Relaxed structures: Si3GeC2

Biaxial strain was applied to Si3GeC2 in the (001) plane. Positive strain is tensile. Indices refer to the conventional cell of the ordered crystal (Cc). The atoms and the rest of the lattice relaxed, so that the only stress is the imposed one.

Si3GeC2 (Cc), relaxed in r2SCAN (VASP):
{"group": "Cc", "cell": {"a": 5.809, "b": 10.086, "c": 5.736, "beta": 108.71}, "sites": [["C", "4a", 0.3738, 0.2353, 0.8746], ["C", "4a", 0.3767, 0.0856, 0.3752], ["Ge", "4a", 0.3763, 0.4183, 0.3795], ["Si", "4a", 0.2188, 0.3846, 0.967], ["Si", "4a", 0.2349, 0.2294, 0.5124], ["Si", "4a", 0.2945, 0.0767, 0.0163]]}

Si3GeC2 (Cc), relaxed in PBEsol (GPAW):
{"group": "Cc", "cell": {"a": 5.809, "b": 10.103, "c": 5.728, "beta": 108.62}, "sites": [["C", "4a", 0.1239, 0.0863, 0.6253], ["C", "4a", 0.1255, 0.2338, 0.1262], ["Ge", "4a", 0.1232, 0.4194, 0.619], ["Si", "4a", 0.2028, 0.0756, 0.9826], ["Si", "4a", 0.2669, 0.2288, 0.4878], ["Si", "4a", 0.2827, 0.382, 0.0341]]}

Si3GeC2 (Cc), -2.4% biaxial strain in the (001) plane, relaxed in r2SCAN (VASP):
{"group": "Cc", "cell": {"a": 5.67, "b": 9.843, "c": 5.753, "beta": 108.2}, "sites": [["C", "4a", 0.1245, 0.0859, 0.626], ["C", "4a", 0.1253, 0.235, 0.1267], ["Ge", "4a", 0.1242, 0.4182, 0.6228], ["Si", "4a", 0.2042, 0.0764, 0.9818], ["Si", "4a", 0.2659, 0.229, 0.4863], ["Si", "4a", 0.2809, 0.3839, 0.0314]]}

Si3GeC2 (Cc), -2.4% biaxial strain in the (001) plane, relaxed in PBEsol (GPAW):
{"group": "Cc", "cell": {"a": 5.67, "b": 9.86, "c": 5.751, "beta": 108.05}, "sites": [["C", "4a", 0.3747, 0.0867, 0.3731], ["C", "4a", 0.3753, 0.2332, 0.872], ["Ge", "4a", 0.3763, 0.4194, 0.3785], ["Si", "4a", 0.2177, 0.3811, 0.9678], ["Si", "4a", 0.2324, 0.2284, 0.5139], ["Si", "4a", 0.2987, 0.0751, 0.0197]]}

Si3GeC2 (Cc), -1.2% biaxial strain in the (001) plane, relaxed in r2SCAN (VASP):
{"group": "Cc", "cell": {"a": 5.739, "b": 9.964, "c": 5.744, "beta": 108.46}, "sites": [["C", "4a", 0.3743, 0.2352, 0.874], ["C", "4a", 0.3762, 0.0858, 0.3746], ["Ge", "4a", 0.3761, 0.4183, 0.3784], ["Si", "4a", 0.219, 0.3842, 0.9678], ["Si", "4a", 0.2344, 0.2293, 0.5129], ["Si", "4a", 0.2951, 0.0765, 0.0171]]}

Si3GeC2 (Cc), -1.2% biaxial strain in the (001) plane, relaxed in PBEsol (GPAW):
{"group": "Cc", "cell": {"a": 5.74, "b": 9.981, "c": 5.739, "beta": 108.34}, "sites": [["C", "4a", 0.1246, 0.0865, 0.626], ["C", "4a", 0.1251, 0.2335, 0.127], ["Ge", "4a", 0.1235, 0.4194, 0.6202], ["Si", "4a", 0.2021, 0.0754, 0.9816], ["Si", "4a", 0.2673, 0.2286, 0.487], ["Si", "4a", 0.2825, 0.3815, 0.0332]]}

Si3GeC2 (Cc), +1.2% biaxial strain in the (001) plane, relaxed in r2SCAN (VASP):
{"group": "Cc", "cell": {"a": 5.879, "b": 10.206, "c": 5.729, "beta": 108.96}, "sites": [["C", "4a", 0.3732, 0.2355, 0.8751], ["C", "4a", 0.3773, 0.0854, 0.3757], ["Ge", "4a", 0.3766, 0.4183, 0.3804], ["Si", "4a", 0.2186, 0.3849, 0.9662], ["Si", "4a", 0.2355, 0.2296, 0.5121], ["Si", "4a", 0.2938, 0.0769, 0.0156]]}

Si3GeC2 (Cc), +1.2% biaxial strain in the (001) plane, relaxed in PBEsol (GPAW):
{"group": "Cc", "cell": {"a": 5.879, "b": 10.224, "c": 5.717, "beta": 108.88}, "sites": [["C", "4a", 0.1233, 0.0861, 0.6246], ["C", "4a", 0.126, 0.234, 0.1254], ["Ge", "4a", 0.1229, 0.4194, 0.618], ["Si", "4a", 0.2035, 0.0758, 0.9835], ["Si", "4a", 0.2664, 0.229, 0.4884], ["Si", "4a", 0.2829, 0.3824, 0.0351]]}

Si3GeC2 (Cc), +2.4% biaxial strain in the (001) plane, relaxed in r2SCAN (VASP):
{"group": "Cc", "cell": {"a": 5.948, "b": 10.327, "c": 5.723, "beta": 109.19}, "sites": [["C", "4a", 0.1221, 0.0853, 0.6239], ["C", "4a", 0.1275, 0.2355, 0.1245], ["Ge", "4a", 0.1232, 0.4183, 0.6189], ["Si", "4a", 0.2067, 0.0771, 0.9849], ["Si", "4a", 0.2638, 0.2298, 0.4881], ["Si", "4a", 0.2816, 0.3852, 0.0347]]}

Si3GeC2 (Cc), +2.4% biaxial strain in the (001) plane, relaxed in PBEsol (GPAW):
{"group": "Cc", "cell": {"a": 5.949, "b": 10.345, "c": 5.707, "beta": 109.14}, "sites": [["C", "4a", 0.1227, 0.0859, 0.624], ["C", "4a", 0.1266, 0.2342, 0.1247], ["Ge", "4a", 0.1227, 0.4194, 0.6171], ["Si", "4a", 0.2041, 0.076, 0.9843], ["Si", "4a", 0.2658, 0.2292, 0.4888], ["Si", "4a", 0.2832, 0.3828, 0.0361]]}

Si3GeC2 (Cc), +2.4% biaxial strain in the (001) plane, other dimensions held, relaxed in r2SCAN (VASP):
{"group": "Cc", "cell": {"a": 5.948, "b": 10.327, "c": 5.75, "beta": 109.13}, "sites": [["C", "4a", 0.1221, 0.0852, 0.6241], ["C", "4a", 0.1276, 0.2357, 0.1246], ["Ge", "4a", 0.1234, 0.4181, 0.6195], ["Si", "4a", 0.2068, 0.0773, 0.9848], ["Si", "4a", 0.2637, 0.2297, 0.4878], ["Si", "4a", 0.2814, 0.3854, 0.0343]]}

Si3GeC2 (Cc), +2.4% biaxial strain in the (001) plane, other dimensions held, relaxed in PBEsol (GPAW):
{"group": "Cc", "cell": {"a": 5.949, "b": 10.345, "c": 5.742, "beta": 109.03}, "sites": [["C", "4a", 0.1227, 0.0858, 0.6242], ["C", "4a", 0.1267, 0.2344, 0.1249], ["Ge", "4a", 0.1229, 0.4191, 0.618], ["Si", "4a", 0.2042, 0.0762, 0.984], ["Si", "4a", 0.2655, 0.2291, 0.4883], ["Si", "4a", 0.2829, 0.3831, 0.0356]]}
